Relaxed structures: V4AuAsN2

Films of V4AuAsN2 with (11-20) faces were cut to different thicknesses. Each has the bulk's composition, and bare surfaces. Indices refer to the conventional cell of the ordered crystal (P-6m2). The in-plane lattice was held at the bulk's, and all atoms relaxed.

V4AuAsN2 (P-6m2), relaxed in PBEsol:
{"group": "P-6m2", "cell": {"a": 2.983, "c": 12.122}, "sites": [["As", "1b", 0, 0, 0.5], ["Au", "1e", "2/3", "1/3", 0], ["N", "2h", "1/3", "2/3", 0.2601], ["V", "2g", 0, 0, 0.1814], ["V", "2i", "2/3", "1/3", 0.3473]]}

The (11-20) surface of V4AuAsN2 (P-6m2), 4.5 Å film, relaxed in r2SCAN:
24
Lattice="12.0752 0 0 0 5.233 0 0 0 15.9831" pbc="T T F"
As 6.038 1.115 6.064
Au 0 2.336 6.478
N 3.211 4.373 6.554
N 8.864 4.373 6.554
V 4.253 2.832 6.675
V 7.822 2.832 6.675
V 2.119 0.638 6.869
V 9.957 0.638 6.869
V 4.411 0.156 7.992
V 7.664 0.156 7.992
N 3.273 1.79 7.992
N 8.802 1.79 7.992
V 2.2 3.481 7.992
V 9.875 3.481 7.992
As 6.038 3.617 7.992
Au 0 4.815 7.992
V 2.119 0.638 9.114
V 9.957 0.638 9.114
V 4.253 2.832 9.308
V 7.822 2.832 9.308
N 3.211 4.373 9.429
N 8.864 4.373 9.429
Au 0 2.336 9.505
As 6.038 1.115 9.919

The (11-20) surface of V4AuAsN2 (P-6m2), 4.5 Å film, relaxed in PBEsol:
24
Lattice="12.1217 0 0 0 5.1668 0 0 0 15.9831" pbc="T T F"
As 6.061 1.092 6.179
Au 0 2.321 6.521
N 3.209 4.335 6.552
N 8.913 4.335 6.552
V 4.222 2.785 6.666
V 7.899 2.785 6.666
V 2.124 0.657 6.864
V 9.998 0.657 6.864
V 4.427 0.121 7.992
V 7.694 0.121 7.992
N 3.291 1.755 7.992
N 8.831 1.755 7.992
V 2.202 3.437 7.992
V 9.92 3.437 7.992
As 6.061 3.488 7.992
Au 0 4.786 7.992
V 2.124 0.657 9.119
V 9.998 0.657 9.119
V 4.222 2.785 9.317
V 7.899 2.785 9.317
N 3.209 4.335 9.431
N 8.913 4.335 9.431
Au 0 2.321 9.462
As 6.061 1.092 9.804

The (11-20) surface of V4AuAsN2 (P-6m2), 6.0 Å film, relaxed in r2SCAN:
32
Lattice="12.0752 0 0 0 5.233 0 0 0 17.4746" pbc="T T F"
As 6.038 1.142 6.007
N 3.19 4.324 6.388
N 8.885 4.324 6.388
Au 0 2.415 6.57
V 4.144 2.712 6.613
V 7.931 2.712 6.613
V 2.261 0.647 6.683
V 9.814 0.647 6.683
V 4.268 0.007 7.938
V 7.807 0.007 7.938
As 6.038 3.489 7.941
N 3.2 1.796 7.97
N 8.875 1.796 7.97
V 2.245 3.629 7.983
V 9.83 3.629 7.983
Au 0 5.098 7.959
As 6.038 0.873 9.533
V 2.245 1.013 9.492
V 9.83 1.013 9.492
Au 0 2.482 9.516
V 4.268 2.623 9.537
V 7.807 2.623 9.537
N 3.2 4.413 9.504
N 8.875 4.413 9.504
V 2.261 3.264 10.791
V 9.814 3.264 10.791
V 4.144 0.096 10.861
V 7.931 0.096 10.861
Au 0 5.031 10.905
N 3.19 1.707 11.086
N 8.885 1.707 11.086
As 6.038 3.758 11.468

The (11-20) surface of V4AuAsN2 (P-6m2), 6.0 Å film, relaxed in PBEsol:
32
Lattice="12.1217 0 0 0 5.1668 0 0 0 17.4746" pbc="T T F"
As 6.061 1.13 6.163
N 3.168 4.325 6.468
N 8.954 4.325 6.468
Au 0 2.409 6.618
V 4.112 2.699 6.634
V 8.009 2.699 6.634
V 2.2 0.684 6.736
V 9.922 0.684 6.736
As 6.061 3.424 7.907
V 4.305 0.012 7.977
V 7.817 0.012 7.977
N 3.208 1.741 7.999
N 8.914 1.741 7.999
V 2.223 3.504 8.004
V 9.898 3.504 8.004
Au 0 4.998 7.968
V 2.223 0.92 9.471
V 9.898 0.92 9.471
Au 0 2.414 9.506
V 4.305 2.596 9.498
V 7.817 2.596 9.498
N 3.208 4.324 9.475
N 8.914 4.324 9.475
As 6.061 0.841 9.568
V 2.2 3.268 10.739
V 9.922 3.268 10.739
V 4.112 0.115 10.841
V 8.009 0.115 10.841
Au 0 4.993 10.857
N 3.168 1.742 11.007
N 8.954 1.742 11.007
As 6.061 3.713 11.311

The (11-20) surface of V4AuAsN2 (P-6m2), 7.5 Å film, relaxed in r2SCAN:
40
Lattice="12.0752 0 0 0 5.233 0 0 0 18.9662" pbc="T T F"
As 6.038 1.432 6.033
N 3.048 4.411 6.376
N 9.027 4.411 6.376
Au 0 2.461 6.48
V 3.912 2.738 6.549
V 8.164 2.738 6.549
V 2.124 0.703 6.713
V 9.951 0.703 6.713
As 6.038 3.433 7.73
V 4.219 5.199 7.89
V 7.856 5.199 7.89
N 3.175 1.734 7.995
N 8.9 1.734 7.995
V 2.218 3.544 8.009
V 9.858 3.544 8.009
Au 0 5.064 8.06
V 2.294 0.826 9.483
As 6.038 0.784 9.483
V 9.781 0.826 9.483
Au 0 2.467 9.483
V 4.281 2.587 9.483
V 7.794 2.587 9.483
N 3.27 4.349 9.483
N 8.805 4.349 9.483
Au 0 5.064 10.906
N 3.175 1.734 10.971
N 8.9 1.734 10.971
V 2.218 3.544 10.958
V 9.858 3.544 10.958
V 4.219 5.199 11.076
V 7.856 5.199 11.076
As 6.038 3.433 11.237
V 2.124 0.703 12.253
V 9.951 0.703 12.253
V 3.912 2.738 12.417
V 8.164 2.738 12.417
Au 0 2.461 12.486
N 3.048 4.411 12.59
N 9.027 4.411 12.59
As 6.038 1.432 12.933

The (11-20) surface of V4AuAsN2 (P-6m2), 7.5 Å film, relaxed in PBEsol:
40
Lattice="12.1217 0 0 0 5.1668 0 0 0 18.9662" pbc="T T F"
As 6.061 1.269 6.159
N 3.1 4.337 6.438
N 9.022 4.337 6.438
Au 0 2.452 6.569
V 4.002 2.692 6.617
V 8.12 2.692 6.617
V 2.139 0.678 6.738
V 9.983 0.678 6.738
As 6.061 3.409 7.799
V 4.259 0.001 7.929
V 7.863 0.001 7.929
N 3.177 1.717 8.011
N 8.945 1.717 8.011
V 2.219 3.498 8.04
V 9.902 3.498 8.04
Au 0 5.034 8.06
V 2.262 0.834 9.483
As 6.061 0.806 9.483
V 9.859 0.834 9.483
Au 0 2.47 9.483
V 4.287 2.565 9.483
V 7.835 2.565 9.483
N 3.263 4.316 9.483
N 8.859 4.316 9.483
V 2.219 3.498 10.926
V 9.902 3.498 10.926
Au 0 5.034 10.906
V 4.259 0.001 11.037
V 7.863 0.001 11.037
N 3.177 1.717 10.955
N 8.945 1.717 10.955
As 6.061 3.409 11.167
V 2.139 0.678 12.228
V 9.983 0.678 12.228
V 4.002 2.692 12.349
V 8.12 2.692 12.349
Au 0 2.452 12.398
N 3.1 4.337 12.528
N 9.022 4.337 12.528
As 6.061 1.269 12.807
